Relaxed structures: CaH2

The crystal structure of CaH2 was changed from Pnma to rutile, P63/mmc, fluorite or Cmcm. The composition was held, and the atoms and the lattice relaxed within each structure's symmetry.

CaH2 (Pnma), relaxed in r2SCAN (VASP):
{"group": "Pnma", "cell": {"a": 5.895, "b": 3.559, "c": 6.772}, "sites": [["Ca", "4c", 0.2393, 0.25, 0.8888], ["H", "4c", 0.0263, 0.75, 0.6763], ["H", "4c", 0.1443, 0.75, 0.0721]]}

CaH2 (Pnma), relaxed in LDA (ABINIT):
{"group": "Pnma", "cell": {"a": 5.716, "b": 3.479, "c": 6.597}, "sites": [["Ca", "4c", 0.2395, 0.25, 0.8885], ["H", "4c", 0.0263, 0.75, 0.6816], ["H", "4c", 0.146, 0.75, 0.0717]]}

CaH2 (Pnma), relaxed in TPSS (VASP):
{"group": "Pnma", "cell": {"a": 5.852, "b": 3.549, "c": 6.72}, "sites": [["Ca", "4c", 0.239, 0.25, 0.8894], ["H", "4c", 0.0246, 0.75, 0.6798], ["H", "4c", 0.1454, 0.75, 0.0715]]}

CaH2 (Pnma), relaxed in SCAN+rVV10 (VASP):
{"group": "Pnma", "cell": {"a": 5.878, "b": 3.544, "c": 6.741}, "sites": [["Ca", "4c", 0.2396, 0.25, 0.889], ["H", "4c", 0.0263, 0.75, 0.677], ["H", "4c", 0.1444, 0.75, 0.0725]]}

CaH2 (Pnma), relaxed in PBEsol+D3 (SIESTA):
{"group": "Pnma", "cell": {"a": 5.732, "b": 3.507, "c": 6.615}, "sites": [["Ca", "4c", 0.2395, 0.25, 0.8903], ["H", "4c", 0.0248, 0.75, 0.683], ["H", "4c", 0.1474, 0.75, 0.0725]]}

CaH2 (P42/mnm), unstable to distortion according to a learned potential, relaxed in r2SCAN (VASP):
{"group": "P4_2/mnm", "cell": {"a": 5.081, "c": 3.654}, "sites": [["Ca", "2a", 0, 0, 0], ["H", "4f", 0.1881, 0.8119, 0.5]]}

CaH2 (P42/mnm), unstable to distortion according to a learned potential, relaxed in TPSS (VASP):
{"group": "P4_2/mnm", "cell": {"a": 5.048, "c": 3.653}, "sites": [["Ca", "2a", 0, 0, 0], ["H", "4f", 0.1871, 0.8129, 0.5]]}

CaH2 (P42/mnm), unstable to distortion according to a learned potential, relaxed in SCAN+rVV10 (VASP):
{"group": "P4_2/mnm", "cell": {"a": 5.045, "c": 3.664}, "sites": [["Ca", "2a", 0, 0, 0], ["H", "4f", 0.1872, 0.8128, 0.5]]}

CaH2 (P42/mnm), unstable to distortion according to a learned potential, relaxed in PBEsol+D3 (SIESTA):
{"group": "P4_2/mnm", "cell": {"a": 4.923, "c": 3.65}, "sites": [["Ca", "2a", 0, 0, 0], ["H", "4f", 0.1851, 0.8149, 0.5]]}

CaH2 (P63/mmc), started as P63/mmc, unstable to distortion according to a learned potential, relaxed in r2SCAN (VASP):
{"group": "P6_3/mmc", "cell": {"a": 3.806, "c": 5.333}, "sites": [["Ca", "2c", "1/3", "2/3", 0.25], ["H", "2a", 0, 0, 0], ["H", "2d", "1/3", "2/3", 0.75]]}

CaH2 (P63/mmc), started as P63/mmc, unstable to distortion according to a learned potential, relaxed in LDA (ABINIT):
{"group": "P6_3/mmc", "cell": {"a": 3.735, "c": 5.076}, "sites": [["Ca", "2c", "1/3", "2/3", 0.25], ["H", "2a", 0, 0, 0], ["H", "2d", "1/3", "2/3", 0.75]]}

CaH2 (P63/mmc), started as P63/mmc, unstable to distortion according to a learned potential, relaxed in TPSS (VASP):
{"group": "P6_3/mmc", "cell": {"a": 3.796, "c": 5.253}, "sites": [["Ca", "2c", "1/3", "2/3", 0.25], ["H", "2a", 0, 0, 0], ["H", "2d", "1/3", "2/3", 0.75]]}

CaH2 (P63/mmc), started as P63/mmc, unstable to distortion according to a learned potential, relaxed in SCAN+rVV10 (VASP):
{"group": "P6_3/mmc", "cell": {"a": 3.801, "c": 5.294}, "sites": [["Ca", "2c", "1/3", "2/3", 0.25], ["H", "2a", 0, 0, 0], ["H", "2d", "1/3", "2/3", 0.75]]}

CaH2 (P63/mmc), started as P63/mmc, unstable to distortion according to a learned potential, relaxed in PBEsol+D3 (SIESTA):
{"group": "P6_3/mmc", "cell": {"a": 3.751, "c": 5.103}, "sites": [["Ca", "2c", "1/3", "2/3", 0.25], ["H", "2a", 0, 0, 0], ["H", "2d", "1/3", "2/3", 0.75]]}

CaH2 (Fm-3m), relaxed in r2SCAN (VASP):
{"group": "Fm-3m", "cell": {"a": 5.421}, "sites": [["Ca", "4a", 0, 0, 0], ["H", "8c", 0.25, 0.25, 0.25]]}

CaH2 (Fm-3m), relaxed in LDA (ABINIT):
{"group": "Fm-3m", "cell": {"a": 5.296}, "sites": [["Ca", "4a", 0, 0, 0], ["H", "8c", 0.25, 0.25, 0.25]]}

CaH2 (Fm-3m), relaxed in TPSS (VASP):
{"group": "Fm-3m", "cell": {"a": 5.399}, "sites": [["Ca", "4a", 0, 0, 0], ["H", "8c", 0.25, 0.25, 0.25]]}

CaH2 (Fm-3m), relaxed in SCAN+rVV10 (VASP):
{"group": "Fm-3m", "cell": {"a": 5.402}, "sites": [["Ca", "4a", 0, 0, 0], ["H", "8c", 0.25, 0.25, 0.25]]}
